Computed properties of Ba2Sr4Te5S (P-1)

Ba2Sr4Te5S was derived from BaSr2S3 (Immm) by rearranging the Sr and Ba atoms into a pattern of space group C2/c, then replacing 83.3% of the S by Te in an ordered pattern.

HSE06: hybrid DFT, gave the structure
r2SCAN: meta-GGA DFT, relaxed for itself
MACE-MPA-0: machine-learned potential, relaxed for itself

Computing times, on virtual CPUs of a shared AMD EPYC server
Method | k-points | One run
HSE06 | 2×2×2 | 1.9 min on 1 CPU
r2SCAN | 4×4×4 | 2.5 min on 2 CPUs
HSE12s | 2×2×2 | 2.7 min on 1 CPU
MACE-MPA-0 | n/a | under 1 s on 1 CPU
One run is the wall time to compute the 12-atom cell from scratch, at fixed geometry with those k-points, plus any analysis of its bands, orbitals and charges, which differs between methods. Semilocal runs correct the energies, forces and stresses of HSE06 and HSE12s for a coarse k-mesh, and a single run's time leaves them out.

Spin-orbit coupling is left out of the properties listed below, though the crystal holds Te. The formation energy's elemental references include the S8 molecule. The HSE06 k-mesh is coarse, which can put its gap about 0.05 eV off.

The crystal is triclinic (P-1). Its primitive cell in POSCAR format:
Ba2Sr4Te5S
1.0
-2.341 -3.3683 7.122
2.4068 3.3645 7.1262
-4.7312 6.7211 -0.0078
Te S Sr Ba
5 1 4 2
Direct
0.7401 0.2588 0.2522
0.2579 0.7337 0.7513
0.4265 0.9079 0.2478
0.9087 0.4329 0.7487
0.0833 0.5833 0.25
0.5833 0.0833 0.75
0.8218 0.8482 0.5077
0.3449 0.3185 0.9923
0.6655 0.6843 0.9922
0.5012 0.4824 0.5078
0.1861 0.1606 0.5099
0.9805 0.0061 0.9901

Band gap (eV): HSE06 gives 2.44, r2SCAN gives 2.11
Formation energy (eV/atom): HSE06 gives −2.008, r2SCAN gives −2.099, MACE-MPA-0 gives −1.810
Volume per atom (Å³): HSE06 gives 37.86, r2SCAN gives 38.08, MACE-MPA-0 gives 38.40
Bulk modulus (GPa): HSE06 gives 34, r2SCAN gives 35, MACE-MPA-0 gives 34

In HSE06 the gap is indirect.

At 0 K, PBEsol in a DFT program finds no imaginary vibration at the zone centre. Its HSE06 energy of mixing from BaSr2S3 and BaSr2Te3 in the C2/c structure is +26 meV/atom.